Relaxed structures from a DFT study of SnO2 (P42/mnm) with Mo on 6.25% of the Sn sites (1.7×10²¹ cm⁻³); periodic array of neutral dopants, at the undoped r2SCAN lattice

They can include metastable forms, forms that only their symmetry keeps from distorting, and reference structures, such as a clean host or a free molecule. Many lattices were held, and may come from another functional.

A doped cell (MoSn15O32, net moment 2 μB), relaxed in r2SCAN on the undoped crystal's lattice:
{"group": "Fmmm", "cell": {"a": 12.804, "b": 13.461, "c": 13.461}, "sites": [["Mo", "4a", 0, 0, 0], ["O", "8i", 0, 0, 0.1491], ["O", "8i", 0, 0, 0.346], ["O", "16j", 0.25, 0.25, 0.0972], ["O", "16m", 0, 0.2494, 0.4027], ["O", "16n", 0.2497, 0, 0.347], ["O", "16o", 0.1238, 0.0964, 0], ["O", "16o", 0.1248, 0.0972, 0.5], ["O", "32p", 0.1248, 0.1528, 0.249], ["Sn", "4b", 0, 0, 0.5], ["Sn", "8c", 0, 0.25, 0.25], ["Sn", "8f", 0.25, 0.25, 0.25], ["Sn", "8g", 0.2499, 0, 0], ["Sn", "16n", 0.1251, 0, 0.2493], ["Sn", "16o", 0.1248, 0.2495, 0]]}
